Computed properties of TiMoH (Amm2)

TiMoH was derived from TiCrH (Cm; itself made from V2H by substitution) by replacing Cr by Mo.

Method
PBEsol: plane-wave DFT (GPAW), gave the structure
MACE-MPA-0: machine-learned potential, relaxed for itself

Computing times, on virtual CPUs of a shared server
Method | k-points | One run
PBEsol (GPAW) | 15×15×10 | 94 s on 2 CPUs
TPSS (Quantum ESPRESSO) | 15×15×10 | not given
MACE-MPA-0 | n/a | under 1 s on 1 CPU
One run is the wall time to compute the 3-atom cell from scratch, at fixed geometry with those k-points, plus any analysis of its bands, orbitals and charges, which differs between methods.

The density of states is a broadened average over interpolated bands, and can be 20% or more from the value at the Fermi level itself. The Fermi velocity is from interpolated bands, which at times puts it 10 to 20% too low.

Structure
The crystal is orthorhombic (Amm2). Its primitive cell in extended XYZ format, in Å:
3
Lattice="2.4272 -1.6884 0.1676 2.4272 1.6884 0.1676 -0.2854 0 4.1322" pbc="T T T"
H 0.363 0 0.717
Ti 0.813 0 2.824
Mo 3.392 0 0.926

Properties
Property | Method and value
Formation energy (eV/atom) | PBEsol gives −0.160, MACE-MPA-0 gives −0.164
Volume per atom (Å³) | PBEsol gives 11.34, MACE-MPA-0 gives 11.62
Density of states at E_F (states/eV per atom) | PBEsol gives 0.67
Mean Fermi velocity (10⁵ m/s) | PBEsol gives 4.1

It has no band gap in PBEsol, and the states at the Fermi level are mainly Ti d and Mo d.

Stability
At 0 K, MACE-MPA-0 finds it unstable, with imaginary vibration at the zone centre (down to 202i cm⁻¹).